Relaxed structures: TaTiRu2Rh2Co2

Biaxial strain was applied to TaTiRu2Rh2Co2 in the (001) plane. Positive strain is tensile. Indices refer to the conventional cell of the ordered crystal (Pmmm). The atoms and the rest of the lattice relaxed, so that the only stress is the imposed one.

TaTiRu2Rh2Co2 (Pmmm), relaxed in PBEsol (VASP):
{"group": "Pmmm", "cell": {"a": 3.689, "b": 3.782, "c": 7.54}, "sites": [["Co", "2s", 0.5, 0, 0.2474], ["Rh", "2r", 0, 0.5, 0.2461], ["Ru", "1a", 0, 0, 0], ["Ru", "1c", 0, 0, 0.5], ["Ta", "1h", 0.5, 0.5, 0.5], ["Ti", "1f", 0.5, 0.5, 0]]}

TaTiRu2Rh2Co2 (Pmmm), -2.4% biaxial strain in the (001) plane, relaxed in PBEsol (VASP):
{"group": "Pmmm", "cell": {"a": 3.601, "b": 3.691, "c": 7.744}, "sites": [["Co", "2s", 0.5, 0, 0.2476], ["Rh", "2r", 0, 0.5, 0.2462], ["Ru", "1a", 0, 0, 0], ["Ru", "1c", 0, 0, 0.5], ["Ta", "1h", 0.5, 0.5, 0.5], ["Ti", "1f", 0.5, 0.5, 0]]}

TaTiRu2Rh2Co2 (Pmmm), -1.2% biaxial strain in the (001) plane, relaxed in PBEsol (VASP):
{"group": "Pmmm", "cell": {"a": 3.645, "b": 3.736, "c": 7.639}, "sites": [["Co", "2s", 0.5, 0, 0.2475], ["Rh", "2r", 0, 0.5, 0.2462], ["Ru", "1a", 0, 0, 0], ["Ru", "1c", 0, 0, 0.5], ["Ta", "1h", 0.5, 0.5, 0.5], ["Ti", "1f", 0.5, 0.5, 0]]}

TaTiRu2Rh2Co2 (Pmmm), +1.2% biaxial strain in the (001) plane, relaxed in PBEsol (VASP):
{"group": "Pmmm", "cell": {"a": 3.734, "b": 3.827, "c": 7.449}, "sites": [["Co", "2s", 0.5, 0, 0.2476], ["Rh", "2r", 0, 0.5, 0.2462], ["Ru", "1a", 0, 0, 0], ["Ru", "1c", 0, 0, 0.5], ["Ta", "1h", 0.5, 0.5, 0.5], ["Ti", "1f", 0.5, 0.5, 0]]}

TaTiRu2Rh2Co2 (Pmmm), +2.4% biaxial strain in the (001) plane, relaxed in PBEsol (VASP):
{"group": "Pmmm", "cell": {"a": 3.778, "b": 3.872, "c": 7.364}, "sites": [["Co", "2s", 0.5, 0, 0.248], ["Rh", "2r", 0, 0.5, 0.2463], ["Ru", "1a", 0, 0, 0], ["Ru", "1c", 0, 0, 0.5], ["Ta", "1h", 0.5, 0.5, 0.5], ["Ti", "1f", 0.5, 0.5, 0]]}

TaTiRu2Rh2Co2 (Pmmm), +2.4% biaxial strain in the (001) plane, other dimensions held, relaxed in PBEsol (VASP):
{"group": "Pmmm", "cell": {"a": 3.778, "b": 3.872, "c": 7.54}, "sites": [["Co", "2s", 0.5, 0, 0.2484], ["Rh", "2r", 0, 0.5, 0.2468], ["Ru", "1a", 0, 0, 0], ["Ru", "1c", 0, 0, 0.5], ["Ta", "1h", 0.5, 0.5, 0.5], ["Ti", "1f", 0.5, 0.5, 0]]}
